Relaxed structures: MgNiF5

One point defect at a time was put into MgNiF5: Mg-on-Ni antisite; Mg interstitial; O interstitial. The perfect cell has 28 atoms. Its lattice was held, and the atoms relaxed.

MgNiF5 (C2/c), spin-polarized, not the ground state, relaxed in r2SCAN:
{"group": "C2/c", "cell": {"a": 8.327, "b": 5.879, "c": 7.391, "beta": 117.19}, "sites": [["F", "4e", 0, 0.1248, 0.75], ["F", "8f", 0.0251, 0.3013, 0.4583], ["F", "8f", 0.2384, 0.0363, 0.1342], ["Mg", "4e", 0, 0.467, 0.75], ["Ni", "4a", 0, 0, 0]]}

MgNiF5 (C2/c), spin-polarized, not the ground state, relaxed in PBEsol:
{"group": "C2/c", "cell": {"a": 8.295, "b": 5.973, "c": 7.223, "beta": 116.08}, "sites": [["F", "4e", 0, 0.1103, 0.75], ["F", "8f", 0.0183, 0.3058, 0.464], ["F", "8f", 0.2395, 0.0308, 0.1297], ["Mg", "4e", 0, 0.4633, 0.75], ["Ni", "4a", 0, 0, 0]]}

A neutral Mg-on-Ni antisite in MgNiF5 (C2/c), 28-atom cell, spin-polarized, not the ground state, relaxed in r2SCAN:
{"group": "P-1", "cell": {"a": 5.879, "b": 7.244, "c": 8.327, "alpha": 96.23, "beta": 90.0, "gamma": 113.94}, "sites": [["F", "2i", 0.0146, 0.6387, 0.8339], ["F", "2i", 0.0745, 0.0633, 0.7791], ["F", "2i", 0.1908, 0.51, 0.5597], ["F", "2i", 0.1941, 0.8787, 0.4297], ["F", "2i", 0.2248, 0.7518, 0.1211], ["F", "2i", 0.2551, 0.2379, 0.3721], ["F", "2i", 0.2876, 0.4775, 0.9508], ["F", "2i", 0.3168, 0.1235, 0.0698], ["F", "2i", 0.421, 0.943, 0.7264], ["F", "2i", 0.4902, 0.6323, 0.3156], ["Mg", "1h", 0.5, 0.5, 0.5], ["Mg", "2i", 0.067, 0.7172, 0.6096], ["Mg", "2i", 0.4115, 0.2534, 0.874], ["Ni", "1c", 0, 0.5, 0], ["Ni", "2i", 0.2518, 0.0001, 0.2499]]}

A neutral Mg-on-Ni antisite in MgNiF5 (C2/c), 28-atom cell, spin-polarized, not the ground state, relaxed in PBEsol:
{"group": "P-1", "cell": {"a": 5.973, "b": 7.208, "c": 8.295, "alpha": 97.74, "beta": 90.0, "gamma": 114.48}, "sites": [["F", "2i", 0.0196, 0.6413, 0.8358], ["F", "2i", 0.0751, 0.0592, 0.7769], ["F", "2i", 0.1933, 0.5145, 0.5555], ["F", "2i", 0.1934, 0.8837, 0.4309], ["F", "2i", 0.224, 0.7499, 0.125], ["F", "2i", 0.254, 0.2408, 0.3711], ["F", "2i", 0.2893, 0.4797, 0.9544], ["F", "2i", 0.3122, 0.1187, 0.069], ["F", "2i", 0.425, 0.9461, 0.7286], ["F", "2i", 0.4983, 0.6329, 0.315], ["Mg", "1h", 0.5, 0.5, 0.5], ["Mg", "2i", 0.0694, 0.7216, 0.6116], ["Mg", "2i", 0.4136, 0.2528, 0.8748], ["Ni", "1c", 0, 0.5, 0], ["Ni", "2i", 0.2491, 0.0001, 0.25]]}

A neutral Mg interstitial in MgNiF5 (C2/c), 28-atom cell, spin-polarized, not the ground state, relaxed in r2SCAN:
29
Lattice="0 -5.8786 0 -0.8471 2.9393 -6.5663 8.3262 0 -0.0771" pbc="T T T"
Ni 7.347 -2.752 -6.59
F 7.366 -0.876 -6.361
F 2.968 1.719 -6.047
F 0.831 -2.837 -5.692
F 4.976 -0.122 -5.743
F 6.562 -3.585 -5.034
F 2.461 -0.823 -5.006
Mg 6.606 0.255 -4.895
Mg 2.449 -2.756 -4.593
F 4.34 -2.49 -4.204
F 0.055 0.516 -4.225
F 6.327 -1.152 -3.47
F 2.301 -4.172 -3.367
Ni 1.62 -0.051 -3.407
Ni 5.806 -2.947 -3.342
F 5.304 1.139 -3.31
F 1.154 -1.937 -3.134
F 7.278 -3.41 -2.472
F 3.208 -0.625 -2.372
Mg 5.088 -0.237 -1.95
Mg 0.709 -3.225 -1.632
F 5.06 -2.269 -1.646
F 1.016 0.652 -1.565
F 2.482 -2.826 -0.914
F 6.609 0.093 -0.95
F 4.141 -4.888 -0.687
Mg 2.313 -0.863 -0.673
F 0.413 -1.564 -0.583
Ni 4.209 -3.102 -0.055

A neutral Mg interstitial in MgNiF5 (C2/c), 28-atom cell, spin-polarized, not the ground state, relaxed in PBEsol:
29
Lattice="0 -5.9735 0 -0.9378 2.9867 -6.4925 8.2945 0 0.0428" pbc="T T T"
Ni 7.222 -2.821 -6.388
F 7.229 -0.95 -6.181
F 2.859 1.739 -5.966
F 0.765 -2.843 -5.652
F 4.914 0.003 -5.691
F 2.438 -0.801 -4.883
F 6.551 -3.596 -4.79
Mg 6.516 0.257 -4.724
Mg 2.411 -2.774 -4.557
F 0.047 0.512 -4.266
F 4.287 -2.515 -4.133
F 2.114 -4.168 -3.282
F 6.278 -1.114 -3.311
Ni 1.567 -0.024 -3.341
Ni 5.738 -2.984 -3.208
F 5.224 1.124 -3.222
F 1.135 -1.914 -3.057
F 7.186 -3.481 -2.28
F 3.154 -0.55 -2.255
Mg 5.067 -0.219 -1.85
Mg 0.688 -3.321 -1.656
F 4.951 -2.328 -1.617
F 0.894 0.618 -1.565
F 2.452 -2.94 -0.857
F 6.537 -0.05 -0.713
Mg 2.241 -1.004 -0.621
F 4.202 -4.939 -0.541
F 0.371 -1.646 -0.497
Ni 4.211 -3.134 -0.004

A neutral O interstitial in MgNiF5 (C2/c), 28-atom cell, spin-polarized, not the ground state, relaxed in r2SCAN:
29
Lattice="0 -5.8786 0 -0.8471 2.9393 -6.5663 8.3262 0 -0.0771" pbc="T T T"
Ni 3.362 -0.074 -6.584
F 7.06 -1.15 -6.49
Ni -0.82 2.915 -6.53
O 2.782 1.565 -6.081
F 4.881 0.316 -5.671
F 0.618 -2.591 -5.555
Mg 6.715 0.222 -5.072
F 6.651 -3.615 -4.997
F 2.476 -0.811 -4.973
Mg 2.39 -2.731 -4.66
F 4.222 -2.957 -4.052
F 0.023 -0.16 -3.969
F 5.931 -1.107 -3.684
F 1.596 -4.121 -3.581
Ni 5.862 -2.88 -3.308
Ni 1.676 -0.026 -3.304
F 5.833 1.235 -2.964
F 1.678 -1.809 -2.87
F 3.382 0.176 -2.812
F 7.498 -2.816 -2.566
Mg 5.087 -0.152 -1.812
F 5.016 -2.154 -1.642
F 0.903 0.621 -1.578
Mg 0.836 -3.205 -1.526
F 6.901 -0.388 -0.989
F 2.68 -3.389 -0.93
F 3.069 -0.779 -0.683
F 4.791 -4.704 -0.365
F 0.487 -1.845 -0.086

A neutral O interstitial in MgNiF5 (C2/c), 28-atom cell, spin-polarized, not the ground state, relaxed in PBEsol:
29
Lattice="0 -5.9735 0 -0.9378 2.9867 -6.4925 8.2945 0 0.0428" pbc="T T T"
Ni -0.909 -2.998 -6.461
Ni 3.251 -0.083 -6.448
F 6.994 -1.132 -6.324
O 2.664 1.535 -5.943
F 4.773 0.303 -5.533
F 0.54 -2.659 -5.442
F 6.489 -3.562 -4.899
F 2.371 -0.807 -4.876
Mg 6.612 0.247 -4.883
Mg 2.295 -2.768 -4.542
F 4.126 -2.977 -3.942
F -0.05 -0.115 -3.884
F 5.848 -1.115 -3.52
F 1.545 -4.169 -3.423
Ni 5.782 -2.93 -3.198
Ni 1.622 -0.025 -3.223
F 5.781 1.22 -2.968
F 1.607 -1.84 -2.803
F 3.348 0.152 -2.735
F 7.435 -2.909 -2.459
Mg 5.067 -0.157 -1.753
Mg 0.794 -3.253 -1.486
F 5.008 -2.251 -1.537
F 0.935 0.566 -1.489
F 2.663 -3.436 -0.879
F 6.864 -0.357 -0.921
F 3.131 -0.804 -0.637
F 4.765 -4.77 -0.302
F 0.435 -1.88 -0.046
